RhNi2Al3 (P-3m1)

The starting structure is that of NiAl (Pm-3m), with 1/3 of the Ni replaced by Rh in one ordered arrangement.

How was it computed?
VASP relaxed the cell in PBE, with PBE PAW potentials (Al, Ni, Rh_pv), a 450 eV cutoff, Gaussian smearing of 0.1 eV. A copy was also relaxed with the machine-learned potential SevenNet-l3i5.

Computing times, on virtual CPUs of a shared server
Method | k-points | One run
PBE (VASP) | 11×11×8 | 78 s on 1 CPU
LAK (VASP) | 11×11×8 | 3 min on 4 CPUs
SevenNet-l3i5 | n/a | under 1 s on 1 CPU
One run is the wall time to compute the 6-atom cell from scratch, at fixed geometry with those k-points, plus any analysis of its bands, orbitals and charges, which differs between methods.

The properties listed below are for a state with no moment on Ni. The plasma energy is the unscreened one, from the bands' slopes on the Fermi surface, which was sampled on a fine grid of its own, and not on the k-mesh. It is not the plasmon's energy, which is shifted by transitions between bands. Among metals that have been measured, Drude fits to optical data mostly come within 10% of such values for simple and noble metals. They are up to about 40% lower for transition metals and their compounds, and lower still for strongly correlated ones. The mean over directions is a root mean square. The product ρλ of resistivity and mean free path follows from the Fermi surface alone, which was sampled on a fine grid of its own, and not on the k-mesh. It assumes one mean free path λ for all electrons, and gives neither ρ nor λ by itself. The smaller it is, the less resistivity a thin film's or wire's surfaces add. As a guide to real films it is rough: among metals that have been measured, fits to resistivity against thickness match it for some, and are larger for most, at times tenfold. The mean over directions is a harmonic one.

What does the calculation predict?
Formation energy (eV/atom): PBE gives −0.766, SevenNet-l3i5 gives −0.814
Volume per atom (Å³): PBE gives 12.69, SevenNet-l3i5 gives 12.66
Drude plasma energy (mean over directions), in eV: PBE gives 6.14
Resistivity times mean free path, ρλ (mean over directions), in 10⁻¹⁶ Ω m²: PBE gives 8.2

It has no band gap in PBE, and the states at the Fermi level are mainly Ni d and Rh d.

What is known of its stability?
At 0 K, PBE finds no imaginary vibration at the zone centre.

Where are the atoms?
The crystal is trigonal (P-3m1). Its primitive cell in POSCAR format:
RhNi2Al3
1.0
4.1504 0 0
-2.0752 3.5944 0
0 0 5.102
Al Ni Rh
3 2 1
Direct
0 0 0.5
0.6667 0.3333 0.8234
0.3333 0.6667 0.1766
0.6667 0.3333 0.3296
0.3333 0.6667 0.6704
0 0 0